EuHg (R-3m)

EuHg was built from EuAg (Pnma) by replacing Ag by Hg, then relaxing it anew from the CuPt type structure.

Method
We optimised the atoms and lattice with plane-wave PBEsol in our DFT code, keeping the symmetry. We then ran the hybrid HSE06 (our DFT code) and PBEsol+D3(BJ)+U (VASP; U = 6 eV on Eu f) on the result.

Computing times, on virtual CPUs of a shared AMD EPYC server
Method | k-points | One run
PBEsol (our DFT code) | 13×13×13 | 63 s on 1 CPU
PBEsol+D3(BJ)+U (VASP) | 13×13×13 | not given
mBEEF (VASP) | 13×13×13 | not given
r2SCAN (VASP) | 13×13×13 | not given
HSE06 (our DFT code) | 11×11×11 | 49 s on 12 CPUs
One run is the wall time to compute the 2-atom cell from scratch, at fixed geometry with those k-points, plus any analysis of its bands, orbitals and charges, which differs between methods.

The cell's proportions changed by 57% as it relaxed. A machine-learned potential finds that this structure, once disturbed, distorts and gains at least 102 meV per atom. PBEsol: Without U the 4f levels lie too near the Fermi level. HSE06: An open 4f shell can settle in one of several states, which need not be the lowest. PBEsol+D3(BJ)+U: An open 4f shell can settle in one of several states. HSE06 tends to make a metal's bands too wide and its moments too large, so a GGA is often nearer to measurement. Bulk EuHg (CuPt type) was computed with parallel spins. At its relaxed geometry under PBEsol, the lower of two antiparallel starts ends about 20 meV per magnetic atom higher, and no other order was tried.

Structure
Trigonal, R-3m (No. 166, hexagonal axes), with a = 4.109 Å, c = 12.833 Å
Eu 3a (0, 0, 0)
Hg 3b (0, 0, 1/2)

Properties
Property | Method and value
Formation energy (eV/atom) | PBEsol gives −0.424
Spin moment per atom (μB) | PBEsol gives 3.67, HSE06 gives 3.77, PBEsol+D3(BJ)+U gives 3.70
Volume per atom (Å³) | PBEsol gives 31.28
Bulk modulus (GPa) | PBEsol gives 31

It has no band gap in PBEsol, and the states at the Fermi level are mainly Eu f. It has none in HSE06 either. The machine-learned potential PET-OMat-S disagrees on the volume per atom, giving 34.74 Å³.

Stability
At 0 K, PBEsol finds no imaginary vibration at the zone centre, though the machine-learned potential PET-OMat-S finds a vibration that is very soft or unstable. In PBEsol another structure, of space group Pm-3m, lies 216 meV/atom lower.